Computed properties of RbMgTeI (P3m1)

This crystal was modelled from NaMgTeI (P3m1) by replacing Na by Rb.

The geometry is from r2SCAN (VASP, 520 eV cutoff) under symmetry constraints. Values from PBEsol (VASP) follow a separate relaxation.

Computing times, on virtual CPUs of a shared Intel Xeon server
Method | k-points | One run
r2SCAN (VASP) | 8×8×4 | 1.9 min on 1 CPU
PBEsol (VASP) | 8×8×4 | 70 s on 1 CPU
TPSS (VASP) | 8×8×4 | 4.7 min on 1 CPU
mBEEF (VASP) | 8×8×4 | 2.4 min on 1 CPU
DD-r2SCANH (VASP) | 4×4×2 | 2.9 min on 2 CPUs
HSE06 (VASP) | 4×4×2 | 2.4 min on 2 CPUs
One run is the wall time to compute the 4-atom cell from scratch, at fixed geometry with those k-points, plus any analysis of its bands, orbitals and charges, which differs between methods. One run of DD-r2SCANH (VASP) leaves out the run for its permittivity. Semilocal runs correct the energies, forces and stresses of HSE06 (VASP) for a coarse k-mesh, and a single run's time leaves them out.

Spin-orbit coupling is left out of the properties listed below, though the crystal holds I and Te. The formation energy's elemental references include the I2 molecule. For the thermal conductivity, force constants were fitted to randomly displaced supercells, with k-meshes of their own, for the phonons' Boltzmann equation with three-phonon, four-phonon and isotope scattering. The crystal is perfect, ordered and at its 0 K volume, and conduction and scattering by electrons are left out. With r2SCAN or PBEsol, half of about 90 measured crystals came within a fifth and nine in ten within a factor of 2, not counting the softest and most anharmonic, for which no value is given. Heat that tunnels between modes is added, by Wigner's formula. Where no program gave Born charges under r2SCAN, PBEsol's were used, which in eleven tests changed a value by up to 4%. A learned potential lacks long-range dipole forces, and is typically 10 to 25% from DFT.

data_RbMgTeI
_symmetry_space_group_name_H-M 'P3m1'
_symmetry_Int_Tables_number 156
_cell_length_a 4.648
_cell_length_b 4.648
_cell_length_c 8.636
_cell_angle_alpha 90
_cell_angle_beta 90
_cell_angle_gamma 120
loop_
_atom_site_label
_atom_site_fract_x
_atom_site_fract_y
_atom_site_fract_z
Rb1 0 0 0.0063
Mg1 0.3333 0.6667 0.4183
Te1 0.6667 0.3333 0.3062
I1 0.3333 0.6667 0.7359

Property | Method and value
Band gap (eV) | r2SCAN gives 3.06, PBEsol gives 2.41
Formation energy (eV/atom) | r2SCAN gives −1.356, PBEsol gives −1.147
Volume per atom (Å³) | r2SCAN gives 40.39, PBEsol gives 39.37
Mean lattice thermal conductivity at 300 K (W/(m K)) | r2SCAN gives 1.12, PBEsol gives 0.78

In r2SCAN the gap is direct; the valence edge is mainly Te p. The hybrid DD-r2SCANH in the program VASP disagrees on the band gap, giving 4.24 eV.

At 0 K, r2SCAN finds no imaginary vibration at the zone centre.